Relaxed structures: Ti3VO8

Biaxial strain was applied to Ti3VO8 in the (100) plane. Positive strain is tensile. Indices refer to the conventional cell of the ordered crystal (Cmmm). On the tetragonal axes of the simpler crystal in which Ti and V aren't told apart, (100) is of the type {110}. The atoms and the rest of the lattice relaxed, so that the only stress is the imposed one.

Ti3VO8 (Cmmm), -2.4% biaxial strain in the (100) plane, spin-polarized, relaxed in PBEsol (VASP):
{"group": "Cmmm", "cell": {"a": 6.338, "b": 6.519, "c": 5.688}, "sites": [["O", "4i", 0, 0.2019, 0], ["O", "4j", 0, 0.1982, 0.5], ["O", "8o", 0.1961, 0.5, 0.2438], ["Ti", "2c", 0, 0.5, 0.5], ["Ti", "4k", 0, 0, 0.2492], ["V", "2b", 0, 0.5, 0]]}

Ti3VO8 (Cmmm), -1.2% biaxial strain in the (100) plane, spin-polarized, relaxed in PBEsol (VASP):
{"group": "Cmmm", "cell": {"a": 6.416, "b": 6.491, "c": 5.758}, "sites": [["O", "4i", 0, 0.2007, 0], ["O", "4j", 0, 0.1973, 0.5], ["O", "8o", 0.1954, 0.5, 0.2439], ["Ti", "2c", 0, 0.5, 0.5], ["Ti", "4k", 0, 0, 0.249], ["V", "2b", 0, 0.5, 0]]}

Ti3VO8 (Cmmm), +1.2% biaxial strain in the (100) plane, spin-polarized, relaxed in PBEsol (VASP):
{"group": "Cmmm", "cell": {"a": 6.433, "b": 6.572, "c": 5.898}, "sites": [["O", "4g", 0.1989, 0, 0], ["O", "4h", 0.1954, 0, 0.5], ["O", "8n", 0, 0.3061, 0.2442], ["Ti", "2c", 0, 0.5, 0.5], ["Ti", "4k", 0, 0, 0.2488], ["V", "2b", 0, 0.5, 0]]}

Ti3VO8 (Cmmm), +2.4% biaxial strain in the (100) plane, spin-polarized, relaxed in PBEsol (VASP):
{"group": "Cmmm", "cell": {"a": 6.405, "b": 6.65, "c": 5.968}, "sites": [["O", "4g", 0.198, 0, 0], ["O", "4h", 0.1945, 0, 0.5], ["O", "8n", 0, 0.307, 0.2443], ["Ti", "2c", 0, 0.5, 0.5], ["Ti", "4k", 0, 0, 0.2487], ["V", "2b", 0, 0.5, 0]]}

Ti3VO8 (Cmmm), +2.4% biaxial strain in the (100) plane, other dimensions held, spin-polarized, relaxed in PBEsol (VASP):
{"group": "Cmmm", "cell": {"a": 6.461, "b": 6.65, "c": 5.968}, "sites": [["O", "4g", 0.1976, 0, 0], ["O", "4h", 0.1943, 0, 0.5], ["O", "8n", 0, 0.3075, 0.2442], ["Ti", "2c", 0, 0.5, 0.5], ["Ti", "4k", 0, 0, 0.2487], ["V", "2b", 0, 0.5, 0]]}
